Crystal record: Ge4S2TeSe (Cm)

Ge4S2TeSe was built from Ge2SSe (Pmc21; itself made from GeSe by substitution) by replacing 50% of the Se by Te in an ordered pattern.

Method
rev-vdW-DF2: plane-wave DFT (VASP), gave the structure
PBE0@PBE: hybrid DFT (GPAW), at the rev-vdW-DF2 geometry
GLLB-SC: DFT with a model potential (GPAW), at the rev-vdW-DF2 geometry

Computing times, on virtual CPUs of a shared server
Method | k-points | One run
rev-vdW-DF2 (VASP) | 4×4×4 | not given
GLLB-SC (GPAW) | 4×4×4 | 6.5 min on 4 CPUs
PBE0@PBE (GPAW) | 3×3×3 | 11 min on 4 CPUs
One run is the wall time to compute the 16-atom cell from scratch, at fixed geometry with those k-points, plus any analysis of its bands, orbitals and charges, which differs between methods.

Spin-orbit coupling is left out of the properties listed below, though the crystal holds Te. The formation energy's elemental references include the S8 molecule.

Structure
data_Ge4S2TeSe
_symmetry_space_group_name_H-M 'Cm'
_symmetry_Int_Tables_number 8
_cell_length_a 8.909
_cell_length_b 7.733
_cell_length_c 11.801
_cell_angle_alpha 90
_cell_angle_beta 112.1
_cell_angle_gamma 90
loop_
_atom_site_label
_atom_site_fract_x
_atom_site_fract_y
_atom_site_fract_z
S1 0.4516 0.253 0.1517
S2 0.4507 0.2504 0.6519
Ge1 0.607 0 0.1147
Ge2 0.1139 0 0.1222
Ge3 0.1002 0.2621 0.871
Ge4 0.0202 0.2598 0.3706
Ge5 0.2586 0 0.6114
Ge6 0.7583 0 0.6249
Te1 0.3024 0 0.8598
Se1 0.7973 0 0.8581
Te2 0.8055 0 0.3636
Se2 0.3117 0 0.3549

Stability
Its rev-vdW-DF2 energy of mixing from Ge2SSe and Ge2STe in the Pmc21 structure is +8 meV/atom.

Properties
Band gap (eV): rev-vdW-DF2 gives 0.82, PBE0@PBE gives 1.89, GLLB-SC gives 1.31
Formation energy (eV/atom): rev-vdW-DF2 gives −0.248
Volume per atom (Å³): rev-vdW-DF2 gives 23.54
Harmonic-mean electron mass (m_e): rev-vdW-DF2 gives 0.227

In rev-vdW-DF2 the gap is indirect; the conduction edge is mainly Ge p. Local-orbital LDA in the program CP2K disagrees on the volume per atom, giving 21.74 Å³.